Relaxed structures: Rb2CdZn2O4

One point defect at a time was put into Rb2CdZn2O4: O interstitial; H interstitial. The perfect cell has 36 atoms. Its lattice was held, and the atoms relaxed.

Rb2CdZn2O4 (C2/m), relaxed in r2SCAN:
{"group": "C2/m", "cell": {"a": 13.857, "b": 3.394, "c": 6.436, "beta": 107.4}, "sites": [["Cd", "2a", 0, 0, 0], ["O", "4i", 0.0359, 0.5, 0.7993], ["O", "4i", 0.2151, 0, 0.16], ["Rb", "4i", 0.1256, 0, 0.5282], ["Zn", "4i", 0.1724, 0.5, 0.9978]]}

Rb2CdZn2O4 (C2/m), relaxed in PBEsol:
{"group": "C2/m", "cell": {"a": 13.841, "b": 3.377, "c": 6.378, "beta": 107.22}, "sites": [["Cd", "2a", 0, 0, 0], ["O", "4i", 0.0362, 0.5, 0.7983], ["O", "4i", 0.2166, 0, 0.165], ["Rb", "4i", 0.1258, 0, 0.5304], ["Zn", "4i", 0.1724, 0.5, 0.0006]]}

Rb2CdZn2O4 (C2/m), relaxed in r2SCAN+D3(BJ)-ATM:
{"group": "C2/m", "cell": {"a": 13.761, "b": 3.386, "c": 6.414, "beta": 107.46}, "sites": [["Cd", "2a", 0, 0, 0], ["O", "4i", 0.0349, 0.5, 0.797], ["O", "4i", 0.2147, 0, 0.1604], ["Rb", "4i", 0.1258, 0, 0.5274], ["Zn", "4i", 0.172, 0.5, 0.9969]]}

A neutral O interstitial in Rb2CdZn2O4 (C2/m), 36-atom cell, relaxed in r2SCAN:
37
Lattice="5.0555 1.6972 6.0993 -6.9283 5.0916 0.0584 -1.8728 -6.7888 6.1577" pbc="T T T"
O -0.963 1.634 1.249
Rb -2.618 0.005 2.918
Rb -2.659 3.383 2.963
Rb 0.811 0.062 3.146
Rb -6.143 1.671 3.343
O -7.963 -0.099 4.931
O -1.012 1.616 4.93
O -1.067 5.055 4.948
O -0.968 -1.786 4.987
O -4.61 -3.422 5.178
O 2.394 1.652 5.172
O -4.556 3.369 5.217
O -4.598 -0.014 5.31
Cd 4.917 1.657 6.047
Zn 0.546 -1.585 6.104
Zn -6.439 -0.313 6.07
Zn 0.517 1.642 6.128
Zn 2.605 3.393 6.127
Zn 0.465 5.053 6.138
Zn -4.231 -1.804 6.236
Cd -1.898 -0.052 6.156
Zn 2.689 -0.039 6.191
Zn -4.217 1.693 6.21
Cd -1.836 3.351 6.224
Cd -1.814 -3.485 6.278
O 0.741 3.346 7.11
O -6.04 -1.853 7.227
O 0.858 0.026 7.179
O 1.082 -3.01 7.421
O -2.723 -1.723 7.426
O 4.198 -0.037 7.4
O -2.702 1.661 7.415
O 0.11 -4.123 7.456
Rb -4.558 0.023 9.043
Rb 2.542 -1.632 9.197
Rb -1.124 -0.069 9.325
Rb -1.241 -3.368 9.573

A neutral O interstitial in Rb2CdZn2O4 (C2/m), 36-atom cell, relaxed in PBEsol:
37
Lattice="5.0664 1.6884 6.0636 -6.9203 5.0653 0.039 -1.8539 -6.7538 6.1027" pbc="T T T"
Zn -4.592 3.339 0.045
O -0.962 1.628 1.24
Rb -2.609 0.01 2.87
Rb -2.64 3.369 2.922
Rb 0.81 0.054 3.132
Rb -6.129 1.656 3.316
O -0.946 -1.782 4.938
O -7.935 -0.102 4.858
O -0.99 1.603 4.883
O -1.05 5.026 4.901
O 2.396 1.646 5.108
O -4.544 3.357 5.13
O -4.587 -0.015 5.228
Zn -6.419 -0.323 6.013
Cd 4.928 1.649 6.009
Zn 0.559 -1.563 6.067
Cd -1.885 -0.052 6.094
Zn 2.712 -0.036 6.131
Zn 0.528 1.634 6.1
Zn -4.193 1.687 6.129
Zn 2.624 3.38 6.069
Cd -1.784 -3.466 6.23
Zn -4.202 -1.799 6.156
Cd -1.818 3.333 6.172
O 0.77 3.329 7.088
O -6.001 -1.845 7.185
O 0.892 0.029 7.157
O 0.131 -4.093 7.41
O 1.107 -2.992 7.372
O -2.705 -1.71 7.366
O 4.209 -0.034 7.361
O -2.687 1.654 7.353
Rb -4.529 0.028 8.94
Rb 2.568 -1.622 9.125
Rb -1.106 -0.079 9.25
Rb -1.219 -3.36 9.513
O 0.459 -1.715 11.157

A neutral O interstitial in Rb2CdZn2O4 (C2/m), 36-atom cell, relaxed in r2SCAN+D3(BJ)-ATM:
37
Lattice="5.0142 1.693 6.0714 -6.8802 5.079 0.0652 -1.866 -6.7721 6.1366" pbc="T T T"
O -0.953 1.627 1.258
Rb -2.608 0.004 2.919
Rb -2.65 3.371 2.958
Rb 0.801 0.061 3.134
Rb -6.1 1.668 3.331
O -7.918 -0.093 4.909
O -1.023 1.615 4.9
O -1.075 5.048 4.916
O -0.977 -1.779 4.956
O 2.373 1.647 5.145
O -4.576 -3.414 5.16
O -4.525 3.361 5.2
O -4.558 -0.015 5.291
Zn -6.397 -0.312 6.045
Cd 4.881 1.656 6.023
Zn 0.531 -1.584 6.077
Cd -1.893 -0.05 6.137
Zn 0.501 1.637 6.1
Zn 2.582 3.383 6.105
Zn 0.452 5.041 6.108
Zn -4.202 -1.801 6.223
Zn 2.667 -0.037 6.169
Zn -4.19 1.69 6.197
Cd -1.831 3.345 6.201
Cd -1.813 -3.477 6.252
O 0.722 3.337 7.084
O -6.01 -1.848 7.208
O 0.838 0.025 7.154
O 0.102 -4.122 7.429
O 1.063 -3.002 7.397
O -2.701 -1.721 7.417
O 4.171 -0.036 7.38
O -2.681 1.658 7.406
Rb -4.53 0.02 9.021
Rb 2.512 -1.626 9.159
Rb -1.117 -0.068 9.29
Rb -1.242 -3.358 9.532

A neutral H interstitial in Rb2CdZn2O4 (C2/m), 36-atom cell, relaxed in r2SCAN:
37
Lattice="5.0555 1.6972 6.0993 -6.9283 5.0916 0.0584 -1.8728 -6.7888 6.1577" pbc="T T T"
O -0.915 1.736 1.245
Rb -2.641 0.019 2.872
Rb -2.858 3.31 3.003
Rb 0.701 0.025 3.223
Rb -6.264 1.753 3.318
O -1.009 1.763 4.872
O -7.886 0.003 4.956
O -1.199 -1.649 5.064
O 2.332 1.727 5.135
O -4.513 -3.339 5.246
O -4.727 3.444 5.165
O -4.481 0.044 5.288
Cd -1.939 -3.45 6.122
Zn 2.641 0.01 6.103
Cd -2.018 0.148 6.087
Zn 0.481 1.694 6.124
Zn 0.404 -1.622 6.188
Zn -6.415 0.051 6.223
Zn -4.331 1.826 6.222
Zn 2.6 3.406 6.158
Cd -1.808 3.457 6.157
Zn -4.316 -1.666 6.258
O 0.723 3.443 7.086
O 0.763 -3.338 7.151
O -6.132 -1.671 7.2
O 0.825 0.049 7.164
O 4.183 0.035 7.302
O -2.788 1.772 7.407
O -2.805 -1.657 7.663
H -2.94 -1.661 8.627
Rb 2.377 -1.599 9.01
Rb -4.649 0.194 9.143
Rb -1.1 -3.438 9.418
Rb -1.034 0.134 9.396
O -2.854 -1.641 10.909
Cd 3.175 -5.069 12.219
Zn -1.386 -1.639 12.213

A neutral H interstitial in Rb2CdZn2O4 (C2/m), 36-atom cell, relaxed in PBEsol:
37
Lattice="5.0664 1.6884 6.0636 -6.9203 5.0653 0.039 -1.8539 -6.7538 6.1027" pbc="T T T"
O -0.919 1.723 1.231
Rb -2.624 0.021 2.829
Rb -2.855 3.29 2.951
Rb 0.708 0.024 3.205
Rb -6.257 1.743 3.278
O -0.996 1.745 4.819
O -7.855 0.008 4.888
O -1.19 -1.641 5.027
O 2.329 1.714 5.063
O -4.723 3.427 5.078
O -4.494 -3.316 5.174
O -4.458 0.04 5.22
Zn 2.663 0.01 6.039
Cd -2.013 0.143 6.042
Cd -1.934 -3.43 6.072
Zn 0.488 1.677 6.083
Zn -4.304 1.825 6.145
Cd -1.781 3.44 6.087
Zn 2.613 3.381 6.095
Zn -4.284 -1.658 6.219
Zn 0.414 -1.612 6.154
Zn -6.391 0.056 6.166
O 0.74 3.425 7.044
O 0.793 -3.316 7.123
O -6.112 -1.666 7.144
O 0.861 0.048 7.133
O 4.205 0.036 7.244
O -2.768 1.771 7.344
O -2.789 -1.649 7.644
H -2.903 -1.649 8.632
Rb 2.398 -1.587 8.931
Rb -4.615 0.201 9.042
Rb -1.075 -3.429 9.338
Rb -0.993 0.137 9.328
O -2.811 -1.632 10.766
Zn -1.358 -1.63 12.103
Cd -3.703 0.023 12.158

A neutral H interstitial in Rb2CdZn2O4 (C2/m), 36-atom cell, relaxed in r2SCAN+D3(BJ)-ATM:
37
Lattice="5.0142 1.693 6.0714 -6.8802 5.079 0.0652 -1.866 -6.7721 6.1366" pbc="T T T"
O -0.903 1.734 1.256
Rb -2.63 0.019 2.872
Rb -2.839 3.303 2.995
Rb 0.697 0.024 3.203
Rb -6.219 1.75 3.307
O -1.016 1.759 4.842
O -7.848 0.003 4.932
O -1.205 -1.645 5.03
O 2.32 1.723 5.114
O -4.694 3.435 5.148
O -4.486 -3.33 5.226
O -4.454 0.044 5.269
Cd -1.929 -3.44 6.107
Zn 2.62 0.009 6.083
Cd -2.007 0.146 6.071
Zn 0.47 1.69 6.096
Cd -1.804 3.448 6.134
Zn 2.576 3.401 6.139
Zn -4.285 -1.663 6.244
Zn 0.391 -1.617 6.159
Zn -6.381 0.048 6.2
Zn -4.306 1.821 6.207
O 0.74 -3.33 7.123
O 0.806 0.049 7.139
O 0.702 3.436 7.06
O -6.101 -1.668 7.181
O 4.157 0.035 7.285
O -2.769 1.765 7.396
O -2.784 -1.652 7.651
H -2.919 -1.657 8.617
Rb 2.349 -1.598 8.982
Rb -4.627 0.191 9.111
Rb -1.094 -3.432 9.382
Rb -1.031 0.138 9.359
O -2.857 -1.637 10.85
Cd 3.133 -5.056 12.166
Zn -1.397 -1.633 12.16
